Relaxed structures: AgCuIn

Biaxial strain was applied to AgCuIn in the (100) plane. Positive strain is tensile. The atoms and the rest of the lattice relaxed, so that the only stress is the imposed one.

AgCuIn (I4mm), relaxed in optB88-vdW (VASP):
{"group": "I4mm", "cell": {"a": 3.399, "c": 9.114}, "sites": [["Ag", "2a", 0, 0, 0.0126], ["Cu", "2a", 0, 0, 0.6607], ["In", "2a", 0, 0, 0.3267]]}

AgCuIn (I4mm), relaxed in r2SCAN+SOC (our DFT code):
{"group": "I4mm", "cell": {"a": 3.275, "c": 9.393}, "sites": [["Ag", "2a", 0, 0, 0.0132], ["Cu", "2a", 0, 0, 0.6626], ["In", "2a", 0, 0, 0.3242]]}

AgCuIn (I4mm), relaxed in TM (VASP):
{"group": "I4mm", "cell": {"a": 3.244, "c": 9.325}, "sites": [["Ag", "2a", 0, 0, 0.0121], ["Cu", "2a", 0, 0, 0.6636], ["In", "2a", 0, 0, 0.3243]]}

AgCuIn (I4mm), relaxed in HSE06 (our DFT code):
{"group": "I4mm", "cell": {"a": 3.34, "c": 9.257}, "sites": [["Ag", "2a", 0, 0, 0.012], ["Cu", "2a", 0, 0, 0.6627], ["In", "2a", 0, 0, 0.3253]]}

AgCuIn (I4mm), relaxed in WC (SIESTA):
{"group": "I4mm", "cell": {"a": 3.262, "c": 9.395}, "sites": [["Ag", "2a", 0, 0, 0.014], ["Cu", "2a", 0, 0, 0.6608], ["In", "2a", 0, 0, 0.3251]]}

AgCuIn (I4mm), -1.5% biaxial strain in the (100) plane, relaxed in r2SCAN (our DFT code):
{"group": "Imm2", "cell": {"a": 3.227, "b": 3.379, "c": 9.259}, "sites": [["Ag", "2a", 0, 0, 0.9873], ["Cu", "2a", 0, 0, 0.3375], ["In", "2a", 0, 0, 0.6752]]}

AgCuIn (I4mm), -1.5% biaxial strain in the (100) plane, relaxed in PBEsol (our DFT code):
{"group": "Imm2", "cell": {"a": 3.268, "b": 3.41, "c": 8.84}, "sites": [["Ag", "2b", 0, 0.5, 0.9893], ["Cu", "2b", 0, 0.5, 0.3379], ["In", "2b", 0, 0.5, 0.6728]]}

AgCuIn (I4mm), -1.5% biaxial strain in the (100) plane, relaxed in r2SCAN+SOC (our DFT code):
{"group": "Imm2", "cell": {"a": 3.226, "b": 3.378, "c": 9.253}, "sites": [["Ag", "2a", 0, 0, 0.9873], ["Cu", "2a", 0, 0, 0.3375], ["In", "2a", 0, 0, 0.6752]]}

AgCuIn (I4mm), -1.5% biaxial strain in the (100) plane, relaxed in HSE06 (our DFT code):
{"group": "Imm2", "cell": {"a": 3.291, "b": 3.413, "c": 9.112}, "sites": [["Ag", "2a", 0, 0, 0.9887], ["Cu", "2a", 0, 0, 0.3374], ["In", "2a", 0, 0, 0.6739]]}

AgCuIn (I4mm), -1.5% biaxial strain in the (100) plane, relaxed in WC (SIESTA):
{"group": "Imm2", "cell": {"a": 3.212, "b": 3.365, "c": 9.257}, "sites": [["Ag", "2a", 0, 0, 0.9865], ["Cu", "2a", 0, 0, 0.3392], ["In", "2a", 0, 0, 0.6743]]}

AgCuIn (I4mm), -3% biaxial strain in the (100) plane, relaxed in r2SCAN (our DFT code):
{"group": "Imm2", "cell": {"a": 3.178, "b": 3.474, "c": 9.118}, "sites": [["Ag", "2b", 0, 0.5, 0.988], ["Cu", "2b", 0, 0.5, 0.3375], ["In", "2b", 0, 0.5, 0.6745]]}

AgCuIn (I4mm), -3% biaxial strain in the (100) plane, relaxed in PBEsol (our DFT code):
{"group": "Imm2", "cell": {"a": 3.219, "b": 3.506, "c": 8.706}, "sites": [["Ag", "2a", 0, 0, 0.9904], ["Cu", "2a", 0, 0, 0.3377], ["In", "2a", 0, 0, 0.6719]]}

AgCuIn (I4mm), -3% biaxial strain in the (100) plane, relaxed in r2SCAN+SOC (our DFT code):
{"group": "Imm2", "cell": {"a": 3.177, "b": 3.472, "c": 9.113}, "sites": [["Ag", "2a", 0, 0, 0.9881], ["Cu", "2a", 0, 0, 0.3374], ["In", "2a", 0, 0, 0.6745]]}

AgCuIn (I4mm), -3% biaxial strain in the (100) plane, relaxed in HSE06 (our DFT code):
{"group": "Imm2", "cell": {"a": 3.241, "b": 3.507, "c": 8.973}, "sites": [["Ag", "2b", 0, 0.5, 0.9895], ["Cu", "2b", 0, 0.5, 0.3375], ["In", "2b", 0, 0.5, 0.673]]}

AgCuIn (I4mm), -3% biaxial strain in the (100) plane, relaxed in WC (SIESTA):
{"group": "Imm2", "cell": {"a": 3.164, "b": 3.46, "c": 9.116}, "sites": [["Ag", "2a", 0, 0, 0.9872], ["Cu", "2a", 0, 0, 0.3391], ["In", "2a", 0, 0, 0.6736]]}

AgCuIn (I4mm), -4.5% biaxial strain in the (100) plane, relaxed in r2SCAN (our DFT code):
{"group": "Imm2", "cell": {"a": 3.129, "b": 3.575, "c": 8.977}, "sites": [["Ag", "2b", 0, 0.5, 0.9891], ["Cu", "2b", 0, 0.5, 0.3371], ["In", "2b", 0, 0.5, 0.6738]]}

AgCuIn (I4mm), -4.5% biaxial strain in the (100) plane, relaxed in PBEsol (our DFT code):
{"group": "Imm2", "cell": {"a": 3.169, "b": 3.613, "c": 8.571}, "sites": [["Ag", "2b", 0, 0.5, 0.9917], ["Cu", "2b", 0, 0.5, 0.3374], ["In", "2b", 0, 0.5, 0.6709]]}

AgCuIn (I4mm), -4.5% biaxial strain in the (100) plane, relaxed in optB88-vdW (VASP):
{"group": "Imm2", "cell": {"a": 3.246, "b": 3.698, "c": 8.706}, "sites": [["Ag", "2b", 0, 0.5, 0.9914], ["Cu", "2b", 0, 0.5, 0.338], ["In", "2b", 0, 0.5, 0.6706]]}

AgCuIn (I4mm), -4.5% biaxial strain in the (100) plane, relaxed in r2SCAN+SOC (our DFT code):
{"group": "Imm2", "cell": {"a": 3.128, "b": 3.575, "c": 8.972}, "sites": [["Ag", "2a", 0, 0, 0.9891], ["Cu", "2a", 0, 0, 0.3371], ["In", "2a", 0, 0, 0.6737]]}

AgCuIn (I4mm), -4.5% biaxial strain in the (100) plane, relaxed in TM (VASP):
{"group": "Imm2", "cell": {"a": 3.102, "b": 3.546, "c": 8.879}, "sites": [["Ag", "2b", 0, 0.5, 0.9902], ["Cu", "2b", 0, 0.5, 0.3364], ["In", "2b", 0, 0.5, 0.6734]]}

AgCuIn (I4mm), -4.5% biaxial strain in the (100) plane, relaxed in HSE06 (our DFT code):
{"group": "Imm2", "cell": {"a": 3.191, "b": 3.612, "c": 8.835}, "sites": [["Ag", "2b", 0, 0.5, 0.9907], ["Cu", "2b", 0, 0.5, 0.3373], ["In", "2b", 0, 0.5, 0.672]]}

AgCuIn (I4mm), -4.5% biaxial strain in the (100) plane, relaxed in WC (SIESTA):
{"group": "Imm2", "cell": {"a": 3.115, "b": 3.569, "c": 8.975}, "sites": [["Ag", "2b", 0, 0.5, 0.9886], ["Cu", "2b", 0, 0.5, 0.3384], ["In", "2b", 0, 0.5, 0.673]]}

AgCuIn (I4mm), -4.5% biaxial strain in the (100) plane, other dimensions held, relaxed in r2SCAN (our DFT code):
{"group": "Imm2", "cell": {"a": 3.129, "b": 3.276, "c": 8.977}, "sites": [["Ag", "2b", 0, 0.5, 0.989], ["Cu", "2b", 0, 0.5, 0.3361], ["In", "2b", 0, 0.5, 0.6749]]}

AgCuIn (I4mm), -4.5% biaxial strain in the (100) plane, other dimensions held, relaxed in PBEsol (our DFT code):
{"group": "Imm2", "cell": {"a": 3.169, "b": 3.318, "c": 8.571}, "sites": [["Ag", "2b", 0, 0.5, 0.991], ["Cu", "2b", 0, 0.5, 0.3362], ["In", "2b", 0, 0.5, 0.6728]]}

AgCuIn (I4mm), -4.5% biaxial strain in the (100) plane, other dimensions held, relaxed in r2SCAN+SOC (our DFT code):
{"group": "Imm2", "cell": {"a": 3.128, "b": 3.275, "c": 8.972}, "sites": [["Ag", "2a", 0, 0, 0.989], ["Cu", "2a", 0, 0, 0.3361], ["In", "2a", 0, 0, 0.6749]]}

AgCuIn (I4mm), -4.5% biaxial strain in the (100) plane, other dimensions held, relaxed in HSE06 (our DFT code):
{"group": "Imm2", "cell": {"a": 3.191, "b": 3.341, "c": 8.835}, "sites": [["Ag", "2a", 0, 0, 0.9901], ["Cu", "2a", 0, 0, 0.3362], ["In", "2a", 0, 0, 0.6737]]}

AgCuIn (I4mm), -4.5% biaxial strain in the (100) plane, other dimensions held, relaxed in WC (SIESTA):
{"group": "Imm2", "cell": {"a": 3.115, "b": 3.261, "c": 8.975}, "sites": [["Ag", "2b", 0, 0.5, 0.9882], ["Cu", "2b", 0, 0.5, 0.3377], ["In", "2b", 0, 0.5, 0.6742]]}
